Computed properties of PbMg2Sn2Se2Te3 (Amm2)

This crystal was modelled from PbSn4Se2Te3 (I4mm; itself made from PbSn4Te5 by substitution) by replacing 50% of the Sn by Mg in an ordered pattern.

Structure relaxed by r2SCAN in the program VASP. Relaxed separately: PBEsol (VASP).

Computing times, on virtual CPUs of a shared Intel Xeon server
Method | k-points | One run
r2SCAN (VASP) | 5×5×5 | not given
r2SCAN (GPAW) | 5×5×5 | 89 min on 8 CPUs
PBEsol (VASP) | 5×5×5 | not given
HSE06 (VASP) | 3×3×3 | not given
One run is the wall time to compute the 20-atom cell from scratch, at fixed geometry with those k-points, plus any analysis of its bands, orbitals and charges, which differs between methods.

A machine-learned potential finds that this structure, once disturbed, distorts and gains at least 20 meV per atom. Spin-orbit coupling is left out of the properties listed below, though the crystal holds Pb and Te.

Property | Method and value
Band gap (eV) | r2SCAN gives 0.40, PBEsol gives 0.19
Formation energy (eV/atom) | r2SCAN gives −0.633, PBEsol gives −0.559
Volume per atom (Å³) | r2SCAN gives 28.89, PBEsol gives 27.92
Harmonic-mean hole mass (m_e) | r2SCAN gives 0.19

In r2SCAN the gap is nearly direct in this ordered cell; the valence edge is mainly Te p and Sn s; the conduction edge is mainly Sn p.

At 0 K, the machine-learned potential PET-MAD-S 1.6 finds it unstable, with imaginary vibration at the zone centre (down to 119i cm⁻¹).

The crystal is orthorhombic (Amm2). Its primitive cell in extended XYZ format, in Å:
20
Lattice="-4.3671 4.3671 0 -4.3633 -4.3633 0 2.1816 2.1816 15.1632" pbc="T T T"
Se 0 0 3.148
Se -4.365 0.002 3.086
Se -2.184 2.184 5.981
Se -2.182 -2.182 5.761
Mg 0 0 12.133
Mg -2.184 2.184 8.848
Mg -2.184 2.184 3.277
Mg -2.182 -2.182 3.129
Sn -4.365 0.002 12.053
Sn -2.182 -2.182 9.056
Sn 0 0 5.895
Sn -4.365 0.002 5.829
Te -2.182 -2.182 0.133
Te -2.184 2.184 0.429
Te -2.184 2.184 11.954
Te -2.182 -2.182 12.126
Te 0 0 9.195
Te -4.365 0.002 9.043
Pb 0 0 0.175
Pb -4.365 0.002 0.054